Relaxed structures: BaIrGeO6

Films of BaIrGeO6 with (11-20) faces were cut to different thicknesses. Each has the bulk's composition, and bare surfaces. Indices refer to the conventional cell of the ordered crystal (P312). The in-plane lattice was held at the bulk's, and all atoms relaxed.

The (11-20) surface of BaIrGeO6 (P312), 5.1 Å film, spin-polarized, not the ground state, relaxed in r2SCAN:
18
Lattice="5.8041 0 0 0 8.8506 0 0 0 17.5618" pbc="T T F"
O 3.873 6.491 6.147
O 3.935 2.762 6.783
O 4.673 0.028 7.487
Ir 3.394 7.388 7.538
O 2.233 8.839 7.558
Ge 3.479 1.426 7.71
Ba 5.522 4.394 7.777
O 1.937 6.121 8.092
O 1.674 2.379 8.457
O 4.13 6.805 9.105
O 3.867 1.696 9.47
Ba 0.282 8.819 9.784
Ge 2.325 5.851 9.852
Ir 2.41 2.963 10.024
O 3.571 4.414 10.004
O 1.131 4.453 10.075
O 1.869 7.187 10.779
O 1.931 2.065 11.415

The (11-20) surface of BaIrGeO6 (P312), 5.1 Å film, spin-polarized, not the ground state, relaxed in PBEsol:
18
Lattice="5.7114 0 0 0 8.8734 0 0 0 17.5618" pbc="T T F"
O 3.858 6.488 6.185
O 3.937 2.771 6.766
O 4.625 0.015 7.504
O 2.182 8.847 7.537
Ir 3.347 7.407 7.561
Ge 3.432 1.44 7.693
Ba 5.437 4.423 7.777
O 1.897 6.138 8.09
O 1.655 2.403 8.411
O 4.056 6.839 9.151
O 3.815 1.701 9.472
Ba 0.275 8.86 9.785
Ge 2.279 5.876 9.869
Ir 2.364 2.97 10.001
O 3.53 4.41 10.025
O 1.086 4.452 10.058
O 1.775 7.207 10.796
O 1.853 2.051 11.377

The (11-20) surface of BaIrGeO6 (P312), 7.7 Å film, spin-polarized, not the ground state, relaxed in r2SCAN:
27
Lattice="5.8041 0 0 0 8.8506 0 0 0 20.1236" pbc="T T F"
O 2.355 6.556 6.185
O 4.151 2.775 6.637
O 4.085 8.788 6.945
Ge 3.386 1.534 7.523
Ba 0.055 4.338 7.623
Ir 2.803 7.481 7.568
O 1.908 0.188 7.94
O 2.045 2.706 8.351
O 1.669 6.326 8.789
O 4.051 6.84 8.76
O 4.098 1.546 9.242
O 4.016 4.336 9.527
Ir 2.902 2.836 10.062
Ge 2.902 5.766 10.062
Ba 0 8.477 10.062
O 1.788 4.336 10.597
O 1.706 1.546 10.882
O 4.136 6.326 11.334
O 1.753 6.84 11.363
O 3.759 2.706 11.772
O 3.897 0.188 12.184
Ba 5.75 4.338 12.5
Ge 2.418 1.534 12.601
Ir 3.001 7.481 12.555
O 1.719 8.788 13.179
O 1.653 2.775 13.486
O 3.449 6.556 13.938

The (11-20) surface of BaIrGeO6 (P312), 7.7 Å film, spin-polarized, not the ground state, relaxed in PBEsol:
27
Lattice="5.7114 0 0 0 8.8734 0 0 0 20.1236" pbc="T T F"
O 2.305 6.594 6.169
O 4.182 2.767 6.636
O 4.046 8.784 6.963
Ge 3.372 1.549 7.533
Ir 2.753 7.504 7.563
Ba 0.081 4.321 7.688
O 1.859 0.181 7.932
O 2.032 2.72 8.33
O 4.002 6.846 8.747
O 1.612 6.397 8.784
O 4.063 1.531 9.257
O 3.996 4.35 9.573
Ir 2.856 2.847 10.062
Ge 2.856 5.784 10.062
Ba 0 8.512 10.062
O 1.715 4.35 10.551
O 1.649 1.531 10.866
O 4.1 6.397 11.34
O 1.709 6.846 11.377
O 3.679 2.72 11.794
O 3.853 0.181 12.192
Ba 5.63 4.321 12.435
Ge 2.339 1.549 12.591
Ir 2.958 7.504 12.561
O 1.665 8.784 13.161
O 1.53 2.767 13.488
O 3.407 6.594 13.955

The (11-20) surface of BaIrGeO6 (P312), 10.2 Å film, spin-polarized, not the ground state, relaxed in r2SCAN:
36
Lattice="5.8041 0 0 0 8.8506 0 0 0 22.6854" pbc="T T F"
O 3.349 6.475 6.196
O 3.947 2.805 6.618
O 4.456 0.03 7.285
O 2.066 0.103 7.617
Ge 3.379 1.53 7.581
Ir 3.162 7.458 7.593
Ba 5.772 4.262 7.693
O 1.846 2.533 8.494
O 1.806 6.251 8.493
O 4.09 6.967 9.1
O 4.068 1.705 9.281
O 3.815 4.388 9.407
Ba 0.196 8.806 9.737
Ge 2.779 5.825 10.038
Ir 2.799 2.908 10.122
O 1.666 4.402 10.643
O 1.94 7.237 10.958
O 1.874 1.546 11.107
O 3.93 5.971 11.579
O 3.864 2.811 11.727
O 4.139 8.827 12.042
Ge 3.025 1.4 12.648
Ir 3.006 7.333 12.564
Ba 5.608 4.381 12.949
O 1.989 8.813 13.278
O 1.736 6.131 13.404
O 1.714 2.542 13.586
O 3.998 1.825 14.193
O 3.958 6.958 14.191
Ba 0.032 8.687 14.993
Ir 2.642 3.033 15.092
O 3.739 4.528 15.068
Ge 2.425 5.956 15.105
O 1.348 4.455 15.4
O 1.857 7.23 16.067
O 2.455 2.05 16.49
